Relaxed structures from a DFT study of Ba on Sn's site in SnO2 (P42/mnm)

They can include metastable forms and reference structures, such as a clean host or a free molecule. Learned potentials proposed many of the starting structures, and made any amorphous part.

A periodic cell (BaO96Sn47, charge +2, atomic moments summing to 1.7 μB), relaxed in r2SCAN:
144
Lattice="-9.5187 -9.5187 0 9.5187 -9.5187 0 0 -9.5187 9.6027" pbc="T T T"
O 3.183 -15.873 0.031
Sn 0.002 -14.301 0.006
Sn 4.749 -14.293 0.009
O 1.466 -12.88 0.003
O -1.446 -10.994 -0.001
Sn -4.712 -9.554 0.002
Sn 0.002 -9.52 0.003
Sn 4.773 -9.53 0.009
O -3.323 -8.062 0.005
O 1.454 -8.058 0.01
O -1.474 -6.197 0.004
O 3.313 -6.186 0.011
Sn -0.001 -4.738 0.003
O 1.428 -3.222 0.018
O -1.488 -1.51 0.001
O -7.584 -9.131 0.972
O 0.875 -15.346 1.59
O -3.854 -15.156 1.571
O -5.671 -13.377 1.635
O -0.919 -13.408 1.597
O 3.788 -13.438 1.604
Sn -7.049 -11.949 1.587
Sn -2.361 -11.921 1.598
Sn 2.383 -11.92 1.593
Sn 7.144 -11.883 1.577
O -3.819 -10.451 1.619
O 0.926 -10.47 1.573
O 5.702 -10.412 1.619
O -0.944 -8.599 1.573
O 3.843 -8.583 1.587
Sn -2.376 -7.134 1.593
Sn 2.385 -7.126 1.588
O -3.889 -5.737 1.6
O 0.951 -5.642 1.6
O -0.942 -3.842 1.595
Sn -2.472 -16.605 1.672
O -8.262 -10.121 1.681
O -5.571 -8.518 1.655
Sn 2.469 -16.585 1.8
O -1.056 -18.001 1.968
Sn -0.012 -9.53 3.137
O -1.349 -20.513 3.186
O -6.209 -15.731 3.191
Sn -4.746 -14.291 3.224
Sn -0.008 -14.309 3.224
Sn 4.821 -14.251 3.209
O 1.464 -12.879 3.174
O -3.309 -12.823 3.198
O 6.241 -12.789 3.188
O -8.113 -12.713 3.162
O -6.187 -10.96 3.195
O -1.452 -10.997 3.189
O 3.325 -11.008 3.173
Sn 4.738 -9.513 3.204
O -3.291 -8.057 3.208
O 1.443 -8.067 3.153
O -1.456 -6.191 3.177
Sn -0.005 -4.727 3.184
O -3.425 -17.491 3.267
O 1.47 -17.531 3.327
O -1.537 -15.656 3.256
O 3.358 -15.697 3.329
Sn -4.688 -9.55 3.255
Sn -0.054 -18.931 3.364
O 0.968 -10.46 4.681
O -0.9 -8.594 4.728
Sn 2.348 -7.156 4.739
O -0.907 -22.856 4.795
Sn -2.344 -21.392 4.792
Sn 2.368 -21.401 4.799
O -3.792 -19.933 4.783
O 0.942 -19.917 4.847
O 3.84 -18.139 4.825
Sn -2.419 -16.629 4.849
O -3.834 -15.156 4.831
O 0.925 -15.219 4.827
O 5.712 -15.172 4.816
O -0.917 -13.37 4.805
O -5.696 -13.325 4.787
O 3.856 -13.334 4.773
Sn -2.365 -11.932 4.801
Sn 2.389 -11.925 4.772
O -3.799 -10.452 4.847
O 3.785 -8.624 4.811
Sn -2.34 -7.115 4.779
O 0.919 -5.673 4.778
O -0.967 -18.074 4.941
Sn 2.406 -16.65 4.906
O -6.185 -15.687 6.277
Sn 0.054 -9.612 6.262
Sn 0 -23.803 6.389
O 1.454 -22.362 6.405
O -1.422 -20.505 6.415
O 3.3 -20.524 6.417
Sn -4.759 -19.061 6.386
Sn 4.737 -19.068 6.428
O -3.363 -17.559 6.435
O 6.125 -17.509 6.353
O -1.488 -15.705 6.438
O 3.332 -15.711 6.449
O 8.004 -15.649 6.388
Sn 0.003 -14.275 6.413
Sn -4.75 -14.223 6.399
Sn 4.735 -14.206 6.382
O -3.313 -12.808 6.426
O 1.464 -12.83 6.372
O 6.228 -12.799 6.393
O -1.402 -11.058 6.369
O 3.345 -11.005 6.359
O 1.432 -8.02 6.399
Sn 0.007 -19.03 6.472
O 1.473 -17.586 6.468
O 8.133 -18.136 7.401
Sn -6.984 -16.56 7.844
O 0.996 -10.375 7.846
O 0.897 -24.863 8.03
O 3.753 -22.963 8.016
O -0.911 -22.914 8.011
Sn -2.362 -21.42 7.998
Sn 2.371 -21.436 8.014
O 0.93 -19.981 8.032
O 5.688 -19.962 8.001
O -3.816 -19.948 7.989
O -5.755 -18.154 8.037
O -0.94 -18.113 8.035
O 3.86 -18.094 8.024
Sn -2.39 -16.65 8.017
Sn 2.389 -16.638 8.041
Sn 6.996 -16.513 7.969
O -3.934 -15.265 8.012
O 0.94 -15.181 8.021
O 5.618 -15.112 8.005
O -0.923 -13.366 8.005
O 3.797 -13.31 7.993
Sn -2.362 -11.903 8.017
Sn 2.344 -11.847 7.972
Ba -0.286 -27.96 9.413
O -1.417 -25.342 9.588
Sn -4.809 -23.727 9.597
O 6.164 -22.368 9.6
O -3.303 -22.336 9.597
O -6.123 -20.558 9.601
O 3.325 -20.531 9.601
O 6.281 -17.597 9.595

A periodic cell (BaO96Sn47, charge -1, atomic moments summing to 0.9 μB), relaxed in r2SCAN:
144
Lattice="-9.5187 -9.5187 0 9.5187 -9.5187 0 0 -9.5187 9.6027" pbc="T T T"
O -1.443 -15.794 0.001
O 3.336 -15.659 0
Sn 0.009 -14.299 0
Sn 4.752 -14.277 0
O 6.136 -12.861 0.001
O -3.326 -12.816 0.001
O 1.457 -12.836 0.001
O -6.219 -10.974 0.001
O -1.45 -10.985 0.001
O 3.314 -10.979 0.001
Sn -4.777 -9.512 0
Sn 0.002 -9.525 0.001
Sn 4.776 -9.53 0.001
Ba 9.159 -9.161 0
O -3.304 -8.068 0.001
O 1.463 -8.074 0.001
O 6.276 -8.083 -0.001
O -7.795 -8.033 0
O -1.456 -6.219 0.001
O 3.293 -6.196 0
Sn -0.01 -4.748 0.001
Sn 4.663 -4.668 0.001
O 1.452 -3.305 0.001
O -1.494 -1.73 0.002
Sn -2.49 -16.551 1.647
Sn 2.431 -16.642 1.604
O 0.905 -15.227 1.61
O -3.906 -15.137 1.575
O -0.938 -13.369 1.585
O 3.828 -13.351 1.621
O -5.727 -13.313 1.628
Sn 7.117 -11.958 1.607
Sn -7.187 -11.855 1.614
Sn -2.386 -11.903 1.597
Sn 2.384 -11.907 1.598
O -3.832 -10.451 1.595
O 0.928 -10.451 1.587
O 5.703 -10.43 1.61
O -5.627 -8.577 1.629
O -0.929 -8.594 1.582
O 3.848 -8.583 1.585
Sn -2.387 -7.137 1.598
Sn 2.38 -7.137 1.597
O -3.833 -5.691 1.613
O 0.929 -5.692 1.595
O -0.946 -3.897 1.629
O -8.587 -10.459 1.751
O -1.096 -17.944 2.075
O -1.456 -20.525 3.214
O 1.484 -17.588 3.213
O -3.429 -17.483 3.236
O -6.223 -15.726 3.203
O 3.304 -15.724 3.214
O -1.56 -15.61 3.237
Sn -4.789 -14.252 3.22
Sn -0.006 -14.275 3.2
Sn 4.76 -14.285 3.198
O -8.05 -12.854 3.229
O -3.314 -12.818 3.204
O 1.454 -12.833 3.19
O 6.2 -12.83 3.216
O -6.189 -10.992 3.229
O -1.453 -10.983 3.186
O 3.309 -10.976 3.19
Sn -4.747 -9.533 3.208
Sn -0.007 -9.515 3.167
Sn 4.754 -9.517 3.2
O -3.297 -8.072 3.202
O 1.462 -8.07 3.186
O -1.452 -6.226 3.202
Sn 0.01 -4.778 3.208
Sn 0.039 -19.082 3.281
O 0.937 -10.462 4.726
O -0.911 -22.865 4.801
Sn -2.372 -21.421 4.805
O -3.817 -19.954 4.792
O 3.823 -18.13 4.802
Sn -2.384 -16.657 4.81
Sn 2.378 -16.671 4.804
O -3.85 -15.193 4.807
O 0.91 -15.226 4.791
O 5.667 -15.194 4.796
O 3.827 -13.351 4.783
O -5.691 -13.35 4.821
O -0.91 -13.345 4.803
Sn -7.135 -11.907 4.813
Sn -2.371 -11.9 4.8
Sn 2.384 -11.907 4.791
O -3.817 -10.434 4.813
O -0.924 -8.598 4.753
O 3.825 -8.611 4.801
Sn 2.38 -7.151 4.798
Sn -2.385 -7.139 4.793
O 0.911 -5.707 4.813
O 0.937 -19.98 4.878
O -0.924 -18.117 4.852
Sn 0.042 -9.562 6.323
Sn -0.006 -23.794 6.404
O 1.453 -22.351 6.414
O -1.453 -20.503 6.418
O 3.309 -20.495 6.415
Sn -4.746 -19.051 6.396
Sn -0.008 -19.035 6.438
Sn 4.752 -19.035 6.404
O -3.297 -17.59 6.402
O 1.461 -17.589 6.418
O 6.092 -17.485 6.369
O -6.213 -15.723 6.389
O -1.452 -15.744 6.402
O 3.294 -15.727 6.4
O 7.956 -15.607 6.365
Sn -4.758 -14.284 6.406
Sn 0.01 -14.296 6.396
Sn 4.729 -14.253 6.384
O 1.469 -12.854 6.375
O -3.318 -12.829 6.388
O 6.204 -12.819 6.401
O -1.458 -11.002 6.393
O 3.33 -10.991 6.375
O 1.489 -8.071 6.388
O 8.444 -17.924 7.53
O 0.933 -10.458 7.853
O 0.906 -24.744 7.993
O -0.938 -22.888 8.02
O 3.828 -22.869 7.983
Sn -2.386 -21.422 8.007
Sn 2.384 -21.426 8.006
O -3.832 -19.971 8.009
O 0.928 -19.97 8.017
O 5.704 -19.948 7.994
O -5.626 -18.095 7.975
O -0.929 -18.113 8.022
O 3.847 -18.102 8.02
Sn -2.387 -16.655 8.005
Sn 2.38 -16.656 8.007
Sn -7.088 -16.642 7.998
Sn 7.03 -16.55 7.957
O -3.833 -15.209 7.99
O 0.928 -15.211 8.009
O 5.612 -15.138 8.029
O -0.946 -13.415 7.975
O 3.791 -13.314 7.976
Sn -2.402 -11.958 7.998
Sn 2.332 -11.855 7.99

A periodic cell (BaO96Sn47, charge +1, atomic moments summing to 0.9 μB), relaxed in r2SCAN:
144
Lattice="-9.5187 -9.5187 0 9.5187 -9.5187 0 0 -9.5187 9.6027" pbc="T T T"
Sn 0.012 -14.325 0.006
Sn -4.711 -9.533 0.025
Sn 4.77 -9.536 0.002
O 1.459 -8.062 0.008
O -6.325 -6.365 0.033
O -1.458 -6.197 0.003
O 3.314 -6.188 0.008
Sn -4.762 -4.785 0.007
Sn 0.01 -4.733 0.002
O 1.445 -3.23 0.019
O -7.678 -9.099 0.962
O 0.899 -15.383 1.58
O -3.856 -15.158 1.573
O -5.681 -13.36 1.628
O -0.902 -13.422 1.597
O 3.801 -13.431 1.595
Sn -7.063 -11.899 1.593
Sn -2.346 -11.933 1.596
Sn 2.385 -11.929 1.59
Sn 7.15 -11.881 1.571
O -3.794 -10.472 1.612
O 0.935 -10.473 1.573
O 5.693 -10.421 1.616
O -0.924 -8.602 1.569
O 3.838 -8.591 1.586
Sn -2.367 -7.141 1.596
Sn 2.39 -7.127 1.586
O -3.868 -5.731 1.597
O 0.954 -5.649 1.599
O -0.932 -3.839 1.593
Sn -2.471 -16.614 1.659
O -8.339 -10.16 1.7
O -5.446 -8.474 1.665
Sn 2.486 -16.697 1.789
O -1.093 -18.039 1.958
Sn -0.006 -9.531 3.14
O -1.358 -20.53 3.191
O -6.205 -15.732 3.19
O -1.524 -15.673 3.245
Sn -4.751 -14.281 3.217
Sn 0.018 -14.338 3.213
Sn 4.809 -14.262 3.203
O 1.472 -12.887 3.172
O -3.297 -12.832 3.195
O 6.234 -12.795 3.18
O -8.1 -12.723 3.168
O -6.159 -10.971 3.204
O -1.436 -11.005 3.186
O 3.326 -11.013 3.172
Sn -4.672 -9.544 3.238
Sn 4.74 -9.518 3.203
O -3.24 -8.076 3.218
O 1.453 -8.072 3.154
O -1.444 -6.191 3.18
Sn 0.003 -4.728 3.185
Sn -0.043 -18.959 3.337
O -3.433 -17.49 3.261
O 3.342 -15.707 3.304
O 1.451 -17.538 3.351
O 0.976 -10.46 4.686
O -0.882 -8.589 4.733
Sn 2.357 -7.161 4.741
O -0.904 -22.864 4.798
Sn -2.348 -21.406 4.788
Sn 2.383 -21.397 4.797
O -3.79 -19.938 4.782
O 0.939 -19.935 4.848
O 3.829 -18.151 4.806
Sn -2.409 -16.639 4.838
O -3.823 -15.158 4.82
O 0.934 -15.221 4.833
O 5.719 -15.16 4.802
O -0.908 -13.381 4.788
O -5.686 -13.329 4.791
O 3.856 -13.341 4.774
Sn -2.357 -11.937 4.795
Sn 2.393 -11.927 4.774
O -3.785 -10.449 4.841
O 3.794 -8.629 4.813
Sn -2.342 -7.12 4.785
O 0.929 -5.677 4.78
O -0.966 -18.094 4.923
Sn 2.413 -16.653 4.897
O 6.059 -17.456 6.331
O -6.169 -15.689 6.274
Sn 0.052 -9.608 6.271
Sn 0.004 -23.809 6.39
O 1.465 -22.371 6.401
O -1.424 -20.51 6.412
O 3.312 -20.523 6.418
Sn -4.746 -19.067 6.394
Sn 4.747 -19.048 6.412
O -3.349 -17.563 6.43
O -1.478 -15.71 6.429
O 3.331 -15.712 6.447
O 8.012 -15.66 6.388
Sn 0.005 -14.27 6.409
Sn -4.733 -14.227 6.396
Sn 4.746 -14.221 6.383
O -3.3 -12.812 6.424
O 1.477 -12.839 6.372
O 6.23 -12.803 6.395
O -1.389 -11.072 6.358
O 3.358 -11.011 6.358
O 1.453 -8.024 6.403
Sn 0.013 -19.037 6.459
O 1.474 -17.589 6.464
O 8.164 -18.155 7.427
Sn -6.967 -16.559 7.846
O 0.995 -10.399 7.832
Sn 6.985 -16.56 7.947
O 0.908 -24.868 8.024
O 3.762 -22.97 8.013
O -0.898 -22.916 8.013
Sn -2.357 -21.425 7.999
Sn 2.378 -21.443 8.007
O 0.938 -19.987 8.024
O 5.686 -19.958 7.989
O -3.81 -19.949 8.004
O -5.735 -18.15 8.033
O -0.925 -18.118 8.027
O 3.847 -18.105 8.023
Sn -2.371 -16.652 8.014
Sn 2.39 -16.643 8.036
O -3.92 -15.268 8.008
O 0.941 -15.184 8.017
O 5.632 -15.117 8.01
O -0.919 -13.365 8.004
O 3.807 -13.311 7.99
Sn -2.351 -11.887 8.015
Sn 2.354 -11.846 7.976
Ba -0.232 -27.923 9.405
O -1.429 -25.347 9.575
Sn -4.806 -23.726 9.597
O 1.47 -22.407 9.602
O 6.171 -22.37 9.591
O -3.287 -22.348 9.596
O -6.127 -20.537 9.6
O -1.426 -20.525 9.6
O 3.325 -20.536 9.598
Sn 0.012 -19.046 9.601
O -3.283 -17.589 9.595
O 6.254 -17.594 9.594
O -1.493 -11.01 9.6

A periodic cell (BaO48Sn23, charge +2), relaxed in HSE06:
72
Lattice="9.5187 0 0 0 9.5187 0 0 0 9.6027" pbc="T T T"
O 3.205 3.195 0.02
O 1.447 6.233 0.006
Sn 4.806 9.486 0
O 1.884 0.283 0.962
O 3.923 0.996 1.618
O 0.915 3.732 1.569
O 5.617 3.826 1.56
O 3.805 5.548 1.621
O 8.593 5.624 1.575
Sn 2.494 7.033 1.565
Sn 7.163 7.139 1.551
O 5.706 8.62 1.616
O 1.258 8.872 1.643
Sn 7.051 2.421 1.655
Sn 2.504 2.474 1.77
O 8.451 1.033 1.897
O 1.431 6.243 3.124
O 3.341 8.033 3.148
O 1.461 1.504 3.237
O 7.981 3.392 3.218
Sn 4.843 4.763 3.225
Sn 9.505 4.75 3.187
O 6.242 6.239 3.159
O 8.15 8.024 3.155
Sn 4.79 9.507 3.228
Sn 9.432 0.1 3.267
O 6.118 1.544 3.269
O 3.363 3.336 3.313
O 3.853 5.726 4.741
Sn 2.378 7.126 4.748
O 0.973 8.623 4.69
O 3.791 0.871 4.824
Sn 2.356 2.357 4.826
Sn 7.141 2.425 4.813
O 0.906 3.82 4.79
O 5.71 3.905 4.842
O 8.616 5.681 4.777
Sn 7.175 7.128 4.768
O 5.735 8.605 4.8
O 8.598 0.964 4.85
O 3.348 3.365 6.299
Sn 0.059 9.406 6.301
O 6.122 1.511 6.382
O 7.982 3.397 6.414
Sn 9.517 4.759 6.382
Sn 4.737 4.89 6.362
O 1.469 6.181 6.351
O 6.222 6.252 6.405
O 3.332 7.997 6.356
O 8.128 7.965 6.358
Sn 4.738 9.461 6.393
O 1.439 1.492 6.469
O 8.046 0.876 7.405
Sn 2.552 2.51 7.862
O 0.981 8.614 7.852
O 3.785 0.908 8.035
Sn 6.975 2.551 7.979
O 0.918 3.722 8.034
O 5.504 3.854 7.991
O 3.727 5.634 7.995
O 8.613 5.63 7.996
Sn 7.168 7.135 8.002
Sn 2.337 7.164 7.966
O 5.679 8.601 7.978
Ba 9.233 0.617 9.363
O 6.246 1.459 9.584
O 8.088 3.222 9.575
Sn 0.006 4.758 9.594
Sn 4.715 4.811 9.59
O 6.178 6.184 9.579
O 3.4 7.958 9.585
O 8.026 8 9.582

A periodic cell (BaO48Sn23, charge +1, net moment 1 μB), relaxed in HSE06:
72
Lattice="9.5187 0 0 0 9.5187 0 0 0 9.6027" pbc="T T T"
O 3.185 3.178 0.035
Sn 0.031 4.744 0.003
Sn 4.659 4.81 0.004
O 1.452 6.25 0.01
Sn 4.81 9.502 0.022
O 1.821 0.512 0.862
O 4.104 1.063 1.645
O 0.927 3.71 1.576
O 5.605 3.84 1.56
O 3.787 5.626 1.622
O 8.602 5.608 1.58
Sn 7.143 7.09 1.561
Sn 2.448 7.154 1.567
O 5.721 8.582 1.616
O 1.205 8.953 1.589
Sn 7.04 2.436 1.662
Sn 2.473 2.31 1.751
O 8.41 1.034 1.914
O 1.432 6.268 3.12
O 8.15 8 3.146
Sn 9.46 0.07 3.221
O 7.994 3.4 3.225
Sn 0.02 4.735 3.181
Sn 4.789 4.753 3.212
O 6.226 6.213 3.175
O 3.358 8.054 3.168
Sn 4.824 9.51 3.229
O 1.441 1.488 3.306
O 6.143 1.55 3.296
O 3.325 3.314 3.27
Sn 2.389 7.134 4.75
O 0.968 8.596 4.686
O 3.81 0.873 4.826
O 8.599 0.931 4.829
Sn 2.379 2.364 4.83
Sn 7.154 2.423 4.816
O 0.926 3.83 4.804
O 5.695 3.903 4.83
O 3.83 5.708 4.75
O 8.625 5.67 4.773
Sn 7.184 7.115 4.763
O 5.752 8.602 4.807
O 3.345 3.358 6.324
Sn 0.066 9.399 6.284
O 6.107 1.546 6.38
O 7.991 3.398 6.414
Sn 0.005 4.769 6.385
Sn 4.735 4.871 6.366
O 1.475 6.187 6.353
O 6.215 6.236 6.399
O 3.347 8.005 6.357
O 8.122 7.952 6.36
Sn 4.761 9.478 6.398
O 1.452 1.483 6.465
O 8.085 0.88 7.386
O 0.971 8.6 7.832
Sn 2.538 2.477 7.884
O 3.813 0.912 8.033
Sn 6.972 2.554 7.978
O 0.928 3.729 8.027
O 5.5 3.863 8.007
O 3.715 5.642 7.991
O 8.618 5.617 8.003
Sn 7.153 7.107 7.996
Sn 2.34 7.178 7.966
O 5.689 8.602 7.99
Ba 9.185 0.547 9.386
O 6.277 1.451 9.571
O 8.086 3.23 9.575
O 6.156 6.155 9.573
O 8.013 7.931 9.587
O 3.388 8.004 9.576

A periodic cell (BaO48Sn23), relaxed in HSE06:
72
Lattice="9.5187 0 0 0 9.5187 0 0 0 9.6027" pbc="T T T"
O 6.3 1.42 0.014
O 1.7 1.507 0.036
O 3.341 3.379 0.006
O 3.93 0.949 1.611
Sn 2.457 2.407 1.625
Sn 7.049 2.485 1.623
O 0.937 3.822 1.604
O 5.639 3.887 1.585
O 8.573 5.603 1.595
O 3.808 5.715 1.636
Sn 7.12 7.072 1.579
Sn 2.355 7.168 1.601
O 5.71 8.586 1.593
O 0.925 8.59 1.682
O 8.684 1.201 1.914
O 1.541 1.425 3.219
O 6.216 1.474 3.202
O 3.321 3.314 3.231
O 8.015 3.351 3.218
Sn 0.024 4.744 3.197
Sn 4.752 4.773 3.212
O 1.467 6.202 3.205
O 6.219 6.205 3.2
O 3.324 8.053 3.207
O 8.07 8.051 3.163
Sn 0.077 9.466 3.248
Sn 4.782 9.501 3.201
O 3.86 0.905 4.807
O 8.625 0.893 4.796
Sn 2.39 2.35 4.819
Sn 7.156 2.363 4.798
O 0.919 3.8 4.798
O 5.681 3.837 4.798
O 3.841 5.678 4.796
O 8.617 5.663 4.788
Sn 2.408 7.11 4.797
Sn 7.169 7.129 4.776
O 0.969 8.547 4.797
O 5.719 8.6 4.797
Sn 0.05 9.443 6.344
O 1.468 1.448 6.43
O 6.172 1.501 6.378
O 3.312 3.302 6.394
O 8.046 3.304 6.393
Sn 0.019 4.737 6.393
Sn 4.744 4.768 6.382
O 1.469 6.193 6.389
O 6.204 6.198 6.363
O 8.093 7.978 6.376
O 3.318 8.05 6.389
Sn 4.776 9.493 6.397
O 8.313 0.84 7.674
O 0.927 8.595 7.91
O 3.916 0.946 7.998
Sn 2.447 2.399 8.015
Sn 7.034 2.473 7.974
O 0.932 3.808 8.002
O 5.632 3.88 8.009
O 8.57 5.588 7.984
O 3.804 5.712 7.958
Sn 7.111 7.062 7.969
Sn 2.351 7.166 7.993
O 5.697 8.582 7.991
Ba 9.154 0.363 9.595
O 8.099 3.22 9.582
Sn 0.023 4.75 9.595
Sn 4.672 4.846 9.599
O 1.458 6.219 9.597
O 6.139 6.179 9.589
O 8.009 7.82 9.558
O 3.3 8.062 9.599
Sn 4.769 9.497 9.602

A periodic cell (BaO48Sn23, charge -1, net moment 1 μB), relaxed in HSE06:
72
Lattice="9.5187 0 0 0 9.5187 0 0 0 9.6027" pbc="T T T"
Ba 9.15 0.372 0
O 6.29 1.438 0
O 1.739 1.509 0
O 8.084 3.243 0.001
O 3.331 3.409 0
Sn 0.015 4.761 0.001
Sn 4.66 4.865 0
O 1.466 6.213 0
O 6.12 6.19 0.001
O 8.014 7.79 0.001
O 3.311 8.063 0
Sn 4.766 9.511 0
O 3.923 0.959 1.609
Sn 2.447 2.41 1.603
Sn 7.034 2.492 1.643
O 0.919 3.815 1.605
O 5.624 3.898 1.588
O 8.571 5.607 1.61
O 3.799 5.731 1.646
Sn 7.116 7.079 1.603
Sn 2.342 7.184 1.614
O 5.708 8.605 1.605
O 0.945 8.579 1.73
O 8.445 1.088 2.044
O 1.508 1.452 3.197
O 6.125 1.545 3.235
O 3.306 3.325 3.218
O 7.978 3.405 3.235
Sn 0.012 4.752 3.207
Sn 4.743 4.783 3.216
O 1.479 6.183 3.219
O 6.205 6.218 3.219
O 8.071 8.023 3.197
O 3.34 8.051 3.22
Sn 0.057 9.469 3.247
Sn 4.775 9.514 3.207
O 3.831 0.901 4.802
O 8.618 0.911 4.801
Sn 2.385 2.362 4.801
Sn 7.148 2.378 4.802
O 0.9 3.798 4.802
O 5.661 3.86 4.802
O 3.837 5.693 4.802
O 8.63 5.701 4.802
Sn 2.402 7.124 4.802
Sn 7.166 7.143 4.803
O 0.963 8.559 4.802
O 5.726 8.622 4.802
O 1.511 1.451 6.405
O 6.127 1.542 6.37
O 3.306 3.326 6.385
O 7.976 3.408 6.367
Sn 0.013 4.752 6.397
Sn 4.743 4.784 6.388
O 1.48 6.183 6.385
O 6.205 6.218 6.385
O 8.069 8.025 6.408
O 3.341 8.05 6.384
Sn 0.057 9.471 6.357
Sn 4.774 9.514 6.397
O 8.458 1.104 7.558
O 0.944 8.578 7.873
O 3.923 0.958 7.994
Sn 2.447 2.409 7.999
Sn 7.035 2.492 7.961
O 0.918 3.815 7.999
O 5.624 3.898 8.016
O 8.571 5.607 7.994
O 3.799 5.731 7.958
Sn 7.116 7.079 8.002
Sn 2.342 7.184 7.99
O 5.709 8.605 7.999

A periodic cell (BaO48Sn23, charge -2), relaxed in HSE06:
72
Lattice="9.5187 0 0 0 9.5187 0 0 0 9.6027" pbc="T T T"
Ba 9.248 0.272 0
O 6.277 1.438 0
O 1.768 1.513 0
O 8.082 3.259 0.001
O 3.338 3.407 0
Sn 0.01 4.757 0
Sn 4.695 4.828 0
O 1.471 6.209 0
O 6.121 6.181 0
O 8.006 7.756 0
O 3.316 8.057 0
Sn 4.769 9.517 0
O 3.914 0.947 1.612
Sn 2.449 2.411 1.607
O 0.924 3.819 1.605
O 5.644 3.876 1.594
O 8.583 5.617 1.613
O 3.816 5.713 1.637
Sn 7.112 7.074 1.608
Sn 2.361 7.165 1.625
O 5.705 8.599 1.604
Sn 7.074 2.454 1.656
O 0.985 8.539 1.812
O 8.43 1.113 2.065
O 1.514 1.464 3.196
O 3.308 3.325 3.22
Sn 0.009 4.75 3.21
Sn 4.75 4.774 3.217
O 1.504 6.149 3.228
O 6.204 6.213 3.222
O 3.374 8.026 3.228
O 8.057 8.019 3.194
Sn 0.019 9.509 3.235
Sn 4.777 9.517 3.21
O 6.078 1.57 3.254
O 7.95 3.456 3.256
O 3.806 0.879 4.801
O 8.606 0.922 4.802
Sn 2.385 2.358 4.801
Sn 7.148 2.379 4.802
O 0.894 3.787 4.802
O 5.653 3.864 4.802
O 3.835 5.693 4.801
O 8.653 5.728 4.802
Sn 2.386 7.139 4.802
Sn 7.17 7.144 4.802
O 0.942 8.58 4.802
O 5.736 8.628 4.802
O 7.947 3.458 6.347
O 1.516 1.463 6.406
O 6.082 1.567 6.35
O 3.308 3.325 6.383
Sn 0.009 4.749 6.393
Sn 4.75 4.774 6.386
O 1.504 6.149 6.376
O 6.204 6.214 6.381
O 3.374 8.026 6.375
O 8.056 8.021 6.41
Sn 0.019 9.509 6.37
Sn 4.777 9.517 6.394
O 8.44 1.122 7.539
O 0.984 8.538 7.792
Sn 7.075 2.454 7.947
O 3.914 0.947 7.991
Sn 2.448 2.411 7.996
O 0.924 3.819 7.998
O 5.644 3.876 8.009
O 8.583 5.617 7.99
O 3.816 5.713 7.966
Sn 7.112 7.073 7.995
Sn 2.361 7.165 7.979
O 5.705 8.599 8

A periodic cell (BaO48Sn23, charge -1, net moment 1 μB), relaxed in HSE06:
72
Lattice="9.5187 0 0 0 9.5187 0 0 0 9.6027" pbc="T T T"
O 6.205 1.459 0.002
O 1.506 1.701 0.003
O 8.042 3.313 0
O 1.41 6.303 0
Ba 0.286 9.154 0.077
O 3.821 0.943 1.597
Sn 2.387 2.441 1.598
Sn 7.161 2.358 1.618
O 5.712 3.799 1.631
O 0.937 3.923 1.601
O 3.915 5.613 1.586
O 8.588 5.719 1.59
Sn 2.51 6.988 1.598
Sn 7.043 7.106 1.592
O 5.579 8.565 1.616
O 8.551 0.979 1.786
O 1.34 8.632 2.096
Sn 4.737 0.038 3.197
O 1.424 1.543 3.214
O 6.167 1.496 3.228
O 3.313 3.308 3.207
O 8.022 3.361 3.228
Sn 4.787 4.724 3.214
Sn 9.494 4.78 3.198
O 1.504 6.159 3.19
O 6.21 6.205 3.216
O 3.339 8.014 3.208
O 8.056 8.062 3.163
Sn 9.442 0.102 3.29
O 3.785 0.912 4.793
Sn 2.352 2.406 4.804
Sn 7.114 2.406 4.814
O 0.888 3.848 4.79
O 5.672 3.835 4.81
O 3.838 5.663 4.769
O 8.613 5.735 4.795
Sn 2.346 7.139 4.788
Sn 7.143 7.178 4.786
O 0.889 8.615 4.781
O 5.692 8.634 4.771
O 8.544 0.962 4.853
O 1.539 6.105 6.347
O 3.418 7.964 6.32
Sn 4.737 0.009 6.381
Sn 9.499 0.022 6.396
O 1.442 1.519 6.395
O 6.169 1.474 6.383
O 3.303 3.318 6.389
O 8.036 3.35 6.388
Sn 4.751 4.761 6.383
Sn 9.502 4.777 6.392
O 6.198 6.207 6.362
O 8.006 8.069 6.399
O 1.104 8.462 7.581
O 8.574 0.944 7.881
O 5.709 3.795 7.943
Sn 2.457 7.081 7.927
O 3.81 0.922 7.988
Sn 7.174 2.334 7.987
Sn 2.384 2.429 7.999
O 0.934 3.914 7.994
O 3.868 5.646 8.009
O 8.59 5.716 7.992
Sn 7.051 7.11 7.98
O 5.585 8.568 7.978
Sn 4.746 0.014 9.593
O 3.372 3.343 9.597
Sn 4.843 4.652 9.578
Sn 9.491 4.766 9.593
O 6.175 6.105 9.589
O 7.717 8.025 9.592
O 3.251 8.069 9.596
